Computed properties of HfZrCSi (P4/mmm)

This crystal was derived from HfZrCN (P4/mmm; itself made from HfN by substitution) by replacing N by Si.

Method
Our DFT code relaxed the cell in PBEsol, with our DFT code's soft PAW datasets, plane waves to 420 eV, Gaussian smearing of 0.1 eV. A copy was also relaxed with the machine-learned potential SevenNet-0.

Computing times, on virtual CPUs of a shared Intel Xeon (Granite Rapids) server
Method | k-points | One run
PBEsol (our DFT code) | 12×12×8 | 26 s on 1 CPU
r2SCAN (our DFT code) | 12×12×8 | 62 s on 1 CPU
SevenNet-0 | n/a | under 1 s on 1 CPU
One run is the wall time to compute the 4-atom cell from scratch, at fixed geometry with those k-points, plus any analysis of its bands, orbitals and charges, which differs between methods.

The formation energy's elemental references include diamond-cubic C. The plasma energy is the unscreened one, from the bands' slopes on the Fermi surface, which was sampled on a fine grid of its own, and not on the k-mesh. It is not the plasmon's energy, which is shifted by transitions between bands. Among metals that have been measured, Drude fits to optical data mostly come within 10% of such values for simple and noble metals. They are up to about 40% lower for transition metals and their compounds, and lower still for strongly correlated ones. The mean over directions is a root mean square. Spin-orbit coupling can matter with Hf: in tests on metals with 5d elements, it lowered the plasma energy by 5% typically and 17% at most. The product ρλ of resistivity and mean free path follows from the Fermi surface alone, which was sampled on a fine grid of its own, and not on the k-mesh. It assumes one mean free path λ for all electrons, and gives neither ρ nor λ by itself. The smaller it is, the less resistivity a thin film's or wire's surfaces add. As a guide to real films it is rough: among metals that have been measured, fits to resistivity against thickness match it for some, and are larger for most, at times tenfold. The mean over directions is a harmonic one. Spin-orbit coupling can matter with Hf: in tests on W and Pt, it raised ρλ by 10 to 25%.

Structure
{"space_group": "P4/mmm (No. 123)", "abc_angstrom": [3.53, 3.53, 5.023], "angles": [90, 90, 90], "sites": [["C", "1b", 0, 0, 0.5], ["Si", "1c", 0.5, 0.5, 0], ["Zr", "1d", 0.5, 0.5, 0.5], ["Hf", "1a", 0, 0, 0]]}

Properties
Property | Method and value
Formation energy (eV/atom) | PBEsol gives −0.435, SevenNet-0 gives −0.327
Volume per atom (Å³) | PBEsol gives 15.65, SevenNet-0 gives 16.66
Drude plasma energy (mean over directions), in eV | PBEsol gives 2.99
Resistivity times mean free path, ρλ (mean over directions), in 10⁻¹⁶ Ω m² | PBEsol gives 30.8

It has no band gap in PBEsol.

Stability
At 0 K, PBEsol finds an imaginary vibration in a supercell of 108 atoms, which may only come from too few k-points, though local-orbital PBE in the program CP2K finds no imaginary vibration at the zone centre.